Computed properties of Mo2CoCu (Pmm2)

Mo2CoCu was modelled from Mo2CoNi (Pmm2) by replacing Ni by Cu.

Our DFT code relaxed the cell in r2SCAN, with our DFT code's soft PAW datasets, plane waves to 500 eV, Gaussian smearing of 0.1 eV. That geometry also served for the hybrid HSE06 (our DFT code). A copy was also relaxed with PBEsol (our DFT code).

Computing times, on virtual CPUs of a shared AMD EPYC server
Method | k-points | One run
r2SCAN (our DFT code) | 16×10×9 | 86 s on 1 CPU
r2SCAN (VASP) | 16×10×9 | not given
PBEsol (our DFT code) | 16×10×9 | 52 s on 1 CPU
TM (VASP) | 16×10×9 | not given
r2SCAN+rVV10 (our DFT code) | 16×10×9 | 59 s on 1 CPU
HSE06 (our DFT code) | 15×10×9 | 56 s on 8 CPUs
RPA@r2SCAN (VASP) | n/a | not given
One run is the wall time to compute the 4-atom cell from scratch, at fixed geometry with those k-points, plus any analysis of its bands, orbitals and charges, which differs between methods. The RPA's time for a cell covers about twenty starts of its program, on the primitive cell and several k-meshes, which count as one run.

The properties listed below are for a state with no moment on Co. HSE06 tends to make a metal's bands too wide and its moments too large, so a GGA is often nearer to measurement. The density of states is a broadened average over interpolated bands, and can be 20% or more from the value at the Fermi level itself.

data_Mo2CoCu
_symmetry_space_group_name_H-M 'Pmm2'
_symmetry_Int_Tables_number 25
_cell_length_a 2.617
_cell_length_b 4.284
_cell_length_c 4.663
_cell_angle_alpha 90
_cell_angle_beta 90
_cell_angle_gamma 90
loop_
_atom_site_label
_atom_site_fract_x
_atom_site_fract_y
_atom_site_fract_z
Co1 0.5 0 0.5253
Cu1 0.5 0.5 0.8351
Mo1 0 0 0.0063
Mo2 0 0.5 0.3499

At 0 K, PBEsol finds it unstable against strain. In r2SCAN it is unstable against its elements. The RPA's numerical error is about 5 meV per atom in a crystal with a clear gap and 15 in one without, or at times three times that, so it doesn't resolve smaller differences. Its formation energies count from magnetic elements whose own energies can be 0.1 to 0.2 eV per atom off. In RPA@r2SCAN (VASP), at the r2SCAN geometry, this crystal's formation energy from the elements is 0.187 eV/atom.

Property | Method and value
Formation energy (eV/atom) | r2SCAN gives 0.224, PBEsol gives 0.122
Volume per atom (Å³) | r2SCAN gives 13.07, PBEsol gives 12.87
Density of states within 0.4 eV of E_F (states/eV per atom) | r2SCAN gives 0.74, HSE06 gives 0.56, PBEsol gives 0.79

It has no band gap in r2SCAN, and the states at the Fermi level are mainly Mo d and Co d. It has none in HSE06 either. The force field EAM has no result, as it relaxes the crystal to another structure.